Relaxed structures: CdSiAs2

In CdSiAs2, one Cd atom in 8 was replaced by Ca, Y or Rh. All runs used one cell of 32 atoms, in which the atoms and the lattice relaxed.

Ca substituting for Cd in CdSiAs2 (I-42d), 1 in 8, relaxed in r2SCAN:
{"group": "I-4", "cell": {"a": 8.48, "c": 21.619}, "sites": [["As", "8g", 0.0192, 0.7728, 0.8109], ["As", "8g", 0.0199, 0.2708, 0.0619], ["As", "8g", 0.021, 0.7697, 0.3135], ["As", "8g", 0.0252, 0.2802, 0.5657], ["Ca", "2b", 0, 0, 0.5], ["Cd", "2a", 0, 0, 0], ["Cd", "2c", 0, 0.5, 0.25], ["Cd", "2d", 0, 0.5, 0.75], ["Cd", "8g", 0.2483, 0.2499, 0.8752], ["Si", "4e", 0, 0, 0.2518], ["Si", "4f", 0, 0.5, 0.5014], ["Si", "8g", 0.2463, 0.7536, 0.874]]}

Ca substituting for Cd in CdSiAs2 (I-42d), 1 in 8, relaxed in PBEsol:
{"group": "I-4", "cell": {"a": 8.421, "c": 21.655}, "sites": [["As", "8g", 0.0168, 0.7713, 0.8109], ["As", "8g", 0.018, 0.2692, 0.0619], ["As", "8g", 0.0193, 0.7679, 0.3135], ["As", "8g", 0.0248, 0.279, 0.5658], ["Ca", "2b", 0, 0, 0.5], ["Cd", "2a", 0, 0, 0], ["Cd", "2c", 0, 0.5, 0.25], ["Cd", "2d", 0, 0.5, 0.75], ["Cd", "8g", 0.2488, 0.2507, 0.8756], ["Si", "4e", 0, 0, 0.2519], ["Si", "4f", 0, 0.5, 0.5014], ["Si", "8g", 0.2456, 0.2459, 0.1263]]}

Ca substituting for Cd in CdSiAs2 (I-42d), 1 in 8, relaxed in r2SCAN+D3(BJ):
{"group": "I-4", "cell": {"a": 8.442, "c": 21.462}, "sites": [["As", "8g", 0.0189, 0.7728, 0.8109], ["As", "8g", 0.0197, 0.2707, 0.062], ["As", "8g", 0.0208, 0.7695, 0.3135], ["As", "8g", 0.0253, 0.2801, 0.5656], ["Ca", "2b", 0, 0, 0.5], ["Cd", "2a", 0, 0, 0], ["Cd", "2c", 0, 0.5, 0.25], ["Cd", "2d", 0, 0.5, 0.75], ["Cd", "8g", 0.2485, 0.2501, 0.8753], ["Si", "4e", 0, 0, 0.2518], ["Si", "4f", 0, 0.5, 0.5013], ["Si", "8g", 0.2462, 0.2463, 0.126]]}

Y substituting for Cd in CdSiAs2 (I-42d), 1 in 8, spin-polarized, relaxed in r2SCAN:
{"group": "I-4", "cell": {"a": 8.476, "c": 21.693}, "sites": [["As", "8g", 0.019, 0.7718, 0.8114], ["As", "8g", 0.0197, 0.7701, 0.3131], ["As", "8g", 0.0209, 0.2702, 0.0622], ["As", "8g", 0.024, 0.2784, 0.5653], ["Cd", "2a", 0, 0, 0], ["Cd", "2c", 0, 0.5, 0.25], ["Cd", "2d", 0, 0.5, 0.75], ["Cd", "8g", 0.2478, 0.751, 0.125], ["Si", "4e", 0, 0, 0.2512], ["Si", "4f", 0, 0.5, 0.0001], ["Si", "8g", 0.2465, 0.2485, 0.1264], ["Y", "2b", 0, 0, 0.5]]}

Y substituting for Cd in CdSiAs2 (I-42d), 1 in 8, spin-polarized, relaxed in PBEsol:
{"group": "I-4", "cell": {"a": 8.428, "c": 21.659}, "sites": [["As", "8g", 0.0159, 0.77, 0.8116], ["As", "8g", 0.0178, 0.7685, 0.3131], ["As", "8g", 0.0189, 0.2682, 0.0622], ["As", "8g", 0.0242, 0.2778, 0.5652], ["Cd", "2a", 0, 0, 0], ["Cd", "2c", 0, 0.5, 0.25], ["Cd", "2d", 0, 0.5, 0.75], ["Cd", "8g", 0.2494, 0.7501, 0.1242], ["Si", "4e", 0, 0, 0.2512], ["Si", "4f", 0, 0.5, 0.0005], ["Si", "8g", 0.2456, 0.2479, 0.1268], ["Y", "2b", 0, 0, 0.5]]}

Y substituting for Cd in CdSiAs2 (I-42d), 1 in 8, spin-polarized, relaxed in r2SCAN+D3(BJ):
{"group": "I-4", "cell": {"a": 8.439, "c": 21.497}, "sites": [["As", "8g", 0.0188, 0.7717, 0.8113], ["As", "8g", 0.0194, 0.7698, 0.3131], ["As", "8g", 0.0209, 0.2699, 0.0621], ["As", "8g", 0.0239, 0.2786, 0.5654], ["Cd", "2a", 0, 0, 0], ["Cd", "2c", 0, 0.5, 0.25], ["Cd", "2d", 0, 0.5, 0.75], ["Cd", "8g", 0.2478, 0.7512, 0.1248], ["Si", "4e", 0, 0, 0.2513], ["Si", "4f", 0, 0.5, 0.0002], ["Si", "8g", 0.2464, 0.2484, 0.1265], ["Y", "2b", 0, 0, 0.5]]}

Rh substituting for Cd in CdSiAs2 (I-42d), 1 in 8, relaxed in r2SCAN:
{"group": "I-4", "cell": {"a": 8.342, "c": 21.632}, "sites": [["As", "8g", 0.0176, 0.2538, 0.5536], ["As", "8g", 0.0194, 0.2699, 0.0638], ["As", "8g", 0.02, 0.7653, 0.8157], ["As", "8g", 0.0208, 0.7721, 0.3111], ["Cd", "2a", 0, 0, 0], ["Cd", "2c", 0, 0.5, 0.25], ["Cd", "2d", 0, 0.5, 0.75], ["Cd", "8g", 0.2431, 0.7548, 0.6235], ["Rh", "2b", 0, 0, 0.5], ["Si", "4e", 0, 0, 0.2467], ["Si", "4f", 0, 0.5, 0.0021], ["Si", "8g", 0.2445, 0.2457, 0.6226]]}

Rh substituting for Cd in CdSiAs2 (I-42d), 1 in 8, relaxed in PBEsol:
{"group": "I-4", "cell": {"a": 8.282, "c": 21.707}, "sites": [["As", "8g", 0.0151, 0.2516, 0.5537], ["As", "8g", 0.018, 0.2683, 0.0637], ["As", "8g", 0.0189, 0.7636, 0.8157], ["As", "8g", 0.0192, 0.7706, 0.3111], ["Cd", "2a", 0, 0, 0], ["Cd", "2c", 0, 0.5, 0.25], ["Cd", "2d", 0, 0.5, 0.75], ["Cd", "8g", 0.2437, 0.7545, 0.6238], ["Rh", "2b", 0, 0, 0.5], ["Si", "4e", 0, 0, 0.2466], ["Si", "4f", 0, 0.5, 0.0018], ["Si", "8g", 0.2438, 0.2454, 0.6225]]}

Rh substituting for Cd in CdSiAs2 (I-42d), 1 in 8, relaxed in r2SCAN+D3(BJ):
{"group": "I-4", "cell": {"a": 8.304, "c": 21.478}, "sites": [["As", "8g", 0.0175, 0.2541, 0.5536], ["As", "8g", 0.0191, 0.2697, 0.0638], ["As", "8g", 0.0199, 0.7651, 0.8158], ["As", "8g", 0.0209, 0.7721, 0.311], ["Cd", "2a", 0, 0, 0], ["Cd", "2c", 0, 0.5, 0.25], ["Cd", "2d", 0, 0.5, 0.75], ["Cd", "8g", 0.2428, 0.755, 0.6236], ["Rh", "2b", 0, 0, 0.5], ["Si", "4e", 0, 0, 0.2465], ["Si", "4f", 0, 0.5, 0.0021], ["Si", "8g", 0.2444, 0.2458, 0.6226]]}
